Relaxed structures: GaAl2AsSb2

In GaAl2AsSb2, every Ga atom was replaced by B or In. Each began in the structure of GaAl2AsSb2, and the atoms and the lattice relaxed within its symmetry.

GaAl2AsSb2 (P3m1), relaxed in PBE (GPAW):
{"group": "P3m1", "cell": {"a": 4.282, "c": 10.514}, "sites": [["Al", "1b", "1/3", "2/3", 0.3203], ["Al", "1c", "2/3", "1/3", 0.6671], ["As", "1a", 0, 0, 0.2512], ["Ga", "1a", 0, 0, 0.0126], ["Sb", "1b", "1/3", "2/3", 0.5763], ["Sb", "1c", "2/3", "1/3", 0.9224]]}

InAl2AsSb2 (P3m1), relaxed in PBE (GPAW):
{"group": "P3m1", "cell": {"a": 4.373, "c": 10.776}, "sites": [["Al", "1b", "1/3", "2/3", 0.3265], ["Al", "1c", "2/3", "1/3", 0.6608], ["As", "1a", 0, 0, 0.2625], ["In", "1a", 0, 0, 0.0147], ["Sb", "1b", "1/3", "2/3", 0.5767], ["Sb", "1c", "2/3", "1/3", 0.9089]]}

InAl2AsSb2 (P3m1), held on the lattice of GaAl2AsSb2, relaxed in PBE (GPAW):
{"group": "P3m1", "cell": {"a": 4.282, "c": 10.514}, "sites": [["Al", "1b", "1/3", "2/3", 0.3252], ["Al", "1c", "2/3", "1/3", 0.6599], ["As", "1a", 0, 0, 0.2646], ["In", "1a", 0, 0, 0.016], ["Sb", "1b", "1/3", "2/3", 0.576], ["Sb", "1c", "2/3", "1/3", 0.9084]]}
